Computed properties of KNa3Se2 (C2/m)

KNa3Se2 was modelled from KAg3Se2 (C2/m) by replacing Ag by Na.

Method
We optimised the atoms and lattice with plane-wave PBE in VASP, keeping the symmetry. For comparison we relaxed it with the machine-learned potential SevenNet-0.

Computing times, on virtual CPUs of a shared server
Method | k-points | One run
PBE (VASP) | 5×5×3 | 5.3 min on 1 CPU
SevenNet-0 | n/a | under 1 s on 1 CPU
One run is the wall time to compute the 12-atom cell from scratch, at fixed geometry with those k-points, plus any analysis of its bands, orbitals and charges, which differs between methods.

An atom moved by 1.0 Å as the cell relaxed, so its bonds may not be those that it was built with.

Structure
data_KNa3Se2
_symmetry_space_group_name_H-M 'C2/m'
_symmetry_Int_Tables_number 12
_cell_length_a 17.536
_cell_length_b 4.608
_cell_length_c 10.576
_cell_angle_alpha 90
_cell_angle_beta 122.05
_cell_angle_gamma 90
loop_
_atom_site_label
_atom_site_fract_x
_atom_site_fract_y
_atom_site_fract_z
K1 0.1144 0 0.1043
Se1 0.4863 0 0.1809
Se2 0.19 0 0.6365
Na1 0.0097 0 0.3508
Na2 0.3321 0 0.5588
Na3 0.352 0 0.2498

Properties
Method | Band gap (eV) | Formation energy (eV/atom) | Volume per atom (Å³) | Harmonic-mean electron mass (m_e)
PBE | 1.49 | −1.003 | 30.18 | 0.248
SevenNet-0 | n/a | −1.025 | 30.35 | n/a

In PBE the gap is nearly direct; the valence edge is mainly Se p; the conduction edge is mainly Se s and Na s.

Stability
At 0 K, SevenNet-0 finds almost no stiffness against one strain.